Relaxed structures: In2BiSb

Biaxial strain was applied to In2BiSb in the (100) plane. Positive strain is tensile. Indices refer to the conventional cell of the ordered crystal (P21/m). On the tetragonal axes of the simpler crystal in which Sb and Bi aren't told apart, (100) is of the type {001}. The atoms and the rest of the lattice relaxed, so that the only stress is the imposed one.

In2BiSb (P21/m), relaxed in PBEsol (VASP):
{"group": "P2_1/m", "cell": {"a": 4.81, "b": 4.874, "c": 9.675, "beta": 90.0}, "sites": [["Bi", "2e", 0.3993, 0.75, 0.1274], ["In", "2e", 0.0019, 0.75, 0.873], ["In", "2e", 0.0062, 0.25, 0.623], ["Sb", "2e", 0.382, 0.75, 0.6228]]}

In2BiSb (P21/m), relaxed in r2SCAN (VASP) (doubtful: it relaxed to a cell whose proportions differ from the given one's by over 8%):
{"group": "P2_1/m", "cell": {"a": 5.353, "b": 4.815, "c": 9.606, "beta": 90.14}, "sites": [["Bi", "2e", 0.3572, 0.75, 0.1266], ["In", "2e", 0.0001, 0.25, 0.125], ["In", "2e", 0.0013, 0.25, 0.6247], ["Sb", "2e", 0.3338, 0.75, 0.6248]]}

In2BiSb (P21/m), -0.75% biaxial strain in the (100) plane, relaxed in PBEsol (VASP):
{"group": "P2_1/m", "cell": {"a": 4.879, "b": 4.837, "c": 9.602, "beta": 90.01}, "sites": [["Bi", "2e", 0.3957, 0.75, 0.1276], ["In", "2e", 0.0018, 0.75, 0.8734], ["In", "2e", 0.006, 0.25, 0.6233], ["Sb", "2e", 0.3782, 0.75, 0.6227]]}

In2BiSb (P21/m), -0.75% biaxial strain in the (100) plane, relaxed in r2SCAN (VASP) (doubtful: it relaxed to a cell whose proportions differ from the given one's by over 8%):
{"group": "P2_1/m", "cell": {"a": 5.435, "b": 4.778, "c": 9.534, "beta": 90.13}, "sites": [["Bi", "2e", 0.3548, 0.75, 0.1266], ["In", "2e", 0.0001, 0.75, 0.8752], ["In", "2e", 0.0012, 0.25, 0.6249], ["Sb", "2e", 0.3318, 0.75, 0.6247]]}

In2BiSb (P21/m), +0.75% biaxial strain in the (100) plane, relaxed in PBEsol (VASP):
{"group": "P2_1/m", "cell": {"a": 4.751, "b": 4.91, "c": 9.747, "beta": 90.03}, "sites": [["Bi", "2e", 0.4014, 0.25, 0.8724], ["In", "2e", 0.0019, 0.25, 0.127], ["In", "2e", 0.0063, 0.75, 0.3776], ["Sb", "2e", 0.3841, 0.25, 0.3767]]}

In2BiSb (P21/m), +0.75% biaxial strain in the (100) plane, relaxed in r2SCAN (VASP) (doubtful: it relaxed to a cell whose proportions differ from the given one's by over 8%):
{"group": "P2_1/m", "cell": {"a": 5.273, "b": 4.85, "c": 9.678, "beta": 90.14}, "sites": [["Bi", "2e", 0.3594, 0.75, 0.1267], ["In", "2e", 0, 0.25, 0.1251], ["In", "2e", 0.0012, 0.25, 0.6244], ["Sb", "2e", 0.3358, 0.75, 0.6251]]}

In2BiSb (P21/m), +1.5% biaxial strain in the (100) plane, relaxed in PBEsol (VASP):
{"group": "P2_1/m", "cell": {"a": 4.685, "b": 4.947, "c": 9.819, "beta": 90.02}, "sites": [["Bi", "2e", 0.4038, 0.75, 0.1274], ["In", "2e", 0.0018, 0.75, 0.8726], ["In", "2e", 0.0062, 0.25, 0.6221], ["Sb", "2e", 0.3862, 0.75, 0.6236]]}

In2BiSb (P21/m), +1.5% biaxial strain in the (100) plane, relaxed in r2SCAN (VASP) (doubtful: it relaxed to a cell whose proportions differ from the given one's by over 8%):
{"group": "P2_1/m", "cell": {"a": 5.197, "b": 4.886, "c": 9.75, "beta": 90.13}, "sites": [["Bi", "2e", 0.3614, 0.75, 0.1267], ["In", "2e", 0.0001, 0.75, 0.8747], ["In", "2e", 0.0013, 0.25, 0.6241], ["Sb", "2e", 0.3376, 0.75, 0.6252]]}

In2BiSb (P21/m), +1.5% biaxial strain in the (100) plane, other dimensions held, relaxed in PBEsol (VASP):
{"group": "P2_1/m", "cell": {"a": 4.81, "b": 4.947, "c": 9.819, "beta": 90.03}, "sites": [["Bi", "2e", 0.3959, 0.25, 0.8727], ["In", "2e", 0.0015, 0.25, 0.1268], ["In", "2e", 0.0058, 0.75, 0.3776], ["Sb", "2e", 0.3772, 0.25, 0.3762]]}

In2BiSb (P21/m), +1.5% biaxial strain in the (100) plane, other dimensions held, relaxed in r2SCAN (VASP) (doubtful: it relaxed to a cell whose proportions differ from the given one's by over 8%):
{"group": "P2_1/m", "cell": {"a": 5.354, "b": 4.886, "c": 9.75, "beta": 90.14}, "sites": [["Bi", "2e", 0.3534, 0.75, 0.1261], ["In", "2e", 0.0001, 0.25, 0.6247], ["In", "2e", 0.001, 0.25, 0.1249], ["Sb", "2e", 0.3275, 0.75, 0.6256]]}
